W6GeSi2 (P-62m)

This crystal was modelled from Ti6GeSi2 (P-62m) by replacing Ti by W.

We optimised the atoms and lattice with plane-wave PBEsol in our DFT code, keeping the symmetry. For comparison we relaxed it with the hybrid HSE06 (our DFT code), the machine-learned potential PET-OMat-S and r2SCAN (our DFT code).

Computing times, on virtual CPUs of a shared AMD EPYC server
Method | k-points | One run
PBEsol (our DFT code) | 6×6×9 | 38 s on 1 CPU
r2SCAN (our DFT code) | 6×6×9 | 73 s on 1 CPU
TM (VASP) | 6×6×9 | not given
HSE06 (our DFT code) | 6×6×9 | 57 s on 6 CPUs
HSEsol (our DFT code) | 6×6×9 | 76 s on 6 CPUs
PET-OMat-S | n/a | under 1 s on 1 CPU
One run is the wall time to compute the 9-atom cell from scratch, at fixed geometry with those k-points, plus any analysis of its bands, orbitals and charges, which differs between methods.

HSE06 tends to make a metal's bands too wide and its moments too large, so a GGA is often nearer to measurement. The density of states is a broadened average over interpolated bands, and can be 20% or more from the value at the Fermi level itself.

The crystal is hexagonal (P-62m). Its primitive cell in extended XYZ format, in Å:
9
Lattice="7.0667 0 0 -3.5333 6.1199 0 0 0 3.0618" pbc="T T T"
Si 0 4.08 1.531
Si 3.533 2.04 1.531
W 2.744 0 0
W 2.161 3.744 0
W -1.372 2.376 0
W 5.07 0 1.531
W 0.998 1.729 1.531
W -2.535 4.391 1.531
Ge 0 0 0

Property | PBEsol | HSE06 | PET-OMat-S | r2SCAN
Formation energy (eV/atom) | 0.038 | 0.129 | 0.109 | 0.124
Volume per atom (Å³) | 14.71 | 14.76 | 15.15 | 14.85
Bulk modulus (GPa) | n/a | n/a | 247 | n/a
Density of states at E_F (states/eV per atom) | 0.60 | 0.36 | n/a | 0.49
Highest phonon at Γ (cm⁻¹) | 381 | n/a | 367 | n/a

It has no band gap in PBEsol, and the states at the Fermi level are mainly W d. It has none in HSE06 or HSEsol either.

At 0 K, PBEsol finds it unstable against strain. In PBEsol it is unstable against its elements.